Orthorhombic Li4V3Mn3O12 from first principles

The starting structure is that of Li4Cr3Mn3O12 (F222), with Cr replaced by V.

Method
VASP relaxed the atoms and the lattice in PBE+U, with PBE PAW potentials (Li_sv, O, V_pv, Mn_pv), a 520 eV cutoff, Gaussian smearing of 0.05 eV, U = 3.25 eV on V d, U = 3.9 eV on Mn d and 5×5×5 k-points along the computed cell's own vectors. r2SCAN was run once at that geometry, with no U, from the same starting spins. The spins are collinear and spin–orbit coupling is left out, so no moment has an orbital part. An atom's moment is the part within a sphere round it, so the atoms' moments needn't add up to the cell's. In a test, such moments on V to Ni lay typically 0.2 to 0.4 μB from measured ordered moments. In a test, a search of spin orders like the one below ended with antiparallel spins for three in four known antiferromagnets, and with parallel ones for seven in eight ferromagnets.

Computing times, on virtual CPUs of a shared server
Method | k-points | Work | Runs | Total CPU time
PBE+U (VASP) | 5×5×5 | 1 cell of 22 atoms, relaxed | 9 | 6.2 h
r2SCAN (VASP) | 5×5×5 | 1 cell of 22 atoms, fixed geometry | 1 | 58 min
A total includes any relaxation, mostly from another method's geometry, and further runs for band edges, spin states, other properties or references, whose cells and meshes can differ.

In a metal, r2SCAN tends to overstate moments. The PBE+U formation energy is against the pure elements, each relaxed by the same method but with no U on V or Mn. It includes the fitted corrections of Wang et al. (2021) that the Materials Project uses: −0.687 eV for each O, −1.700 eV for each V and −1.668 eV for each Mn. In a test on known compounds, such values lay typically 0.05 eV per atom from measured enthalpies, and over 0.18 in one case of ten. It doesn't show whether the crystal is stable against other compounds.

Structure
The crystal is orthorhombic, F222 (No. 22), with a = 5.833 Å, b = 8.909 Å, c = 17.439 Å. These and the sites are of the conventional cell, and the computed one has 22 atoms.

Element | Site | Position | Spin moment in PBE+U (μB) | Spin moment in r2SCAN (μB)
Li | 8g | 0, 0, 0.1699 | 0.00 | 0.00
Li | 8h | 1/4, 1/4, 0.5799 | 0.00 | 0.00
O | 8f | 0, 0.2222, 0 | −0.03 | 0.01
O | 16k | 0.0144, 0.2272, 0.6618 | −0.01 | 0.03
O | 16k | 0.2359, 0.0398, 0.0878 | −0.06 | −0.04
O | 8i | 1/4, 0.0407, 3/4 | −0.05 | −0.04
V | 8h | 1/4, 1/4, 0.0861 | 1.17 | 1.25
V | 4d | 1/4, 1/4, 3/4 | 1.16 | 1.26
Mn | 4a | 0, 0, 0 | 4.07 | 3.87
Mn | 8g | 0, 0, 0.3356 | 4.20 | 3.97

Results
Property | Method and value
Net spin moment of the 22-atom cell | PBE+U gives 16.00 μB, r2SCAN gives 16.00 μB
Formation energy | PBE+U gives −2.270 eV/atom
Volume | PBE+U gives 10.30 Å³ per atom

In PBE+U the state given has parallel spins, and no gap or one of under 0.1 eV. Its spins started with sizes of 3 μB on V and 5 μB on Mn. The crystal was first relaxed from a start with parallel spins, and two other patterns of signs were then tried at that geometry. The first state is the one given. The nearest other had antiparallel spins that don't cancel, with a net moment of 10.00 μB for this cell, and lay 28 meV per atom of Mn or V above it. An order that wasn't tried may lie lower. The relaxation kept the symmetry of the atoms and their starting spins. Any distortions of under 0.02 Å were then averaged out.